MgBe3SeTe3 (R3m)

MgBe3SeTe3 was modelled from PbCd3SeTe3 (R3m; itself made from Cd4SeTe3 by substitution) by replacing Pb by Mg, then replacing Cd by Be.

PBEsol: plane-wave DFT (VASP), gave the structure
G0W0@r2SCAN: many-body GW (VASP), at the PBEsol geometry
PET-MAD-S 1.6+D3(BJ): machine-learned potential, relaxed for itself

Computing times, on virtual CPUs of a shared Intel Xeon server
Method | k-points | One run
PBEsol (VASP) | 8×8×8 | 1.9 min on 1 CPU
B1WC (VASP) | 5×5×5 | 3.3 min on 16 CPUs
HSE06 (VASP) | 5×5×5 | 3.1 min on 16 CPUs
G0W0@r2SCAN (VASP) | 4×4×4 | 25 min on 16 CPUs
PET-MAD-S 1.6+D3(BJ) | n/a | under 1 s on 1 CPU
One run is the wall time to compute the 8-atom cell from scratch, at fixed geometry with those k-points, plus any analysis of its bands, orbitals and charges, which differs between methods.

The G0W0@r2SCAN gap is rough, as its basis and k-mesh aren't fully converged. Spin-orbit coupling is left out of the properties listed below, though the crystal holds Te.

The crystal is trigonal (R3m). Its primitive cell in extended XYZ format, in Å:
8
Lattice="2.009 3.4797 0 -2.009 3.4797 0 0 -2.3198 13.2501" pbc="T T T"
Se 0 4.64 11.057
Be 0 0 0.024
Be 0 2.32 6.48
Be 0 4.64 3.259
Te 0 0 7.282
Te 0 2.32 4.053
Te 0 4.64 0.832
Mg 0 0 10.078

Mg has 3 Se at 2.52 and 1 Te at 2.80 Å.

Property | Method and value
Band gap (eV) | PBEsol gives 1.98, G0W0@r2SCAN gives 3.18
Formation energy (eV/atom) | PBEsol gives −0.551, PET-MAD-S 1.6+D3(BJ) gives −0.692
Volume per atom (Å³) | PBEsol gives 23.16, PET-MAD-S 1.6+D3(BJ) gives 23.18
Bulk modulus (GPa) | PBEsol gives 56, PET-MAD-S 1.6+D3(BJ) gives 54
Harmonic-mean electron mass (m_e) | PBEsol gives 0.366
Harmonic-mean hole mass (m_e) | PBEsol gives 0.36

In PBEsol the gap is indirect; the valence edge is mainly Te p; the conduction edge is mainly Be p, Te d and Te s.

At 0 K, PBEsol finds no imaginary vibration at the zone centre.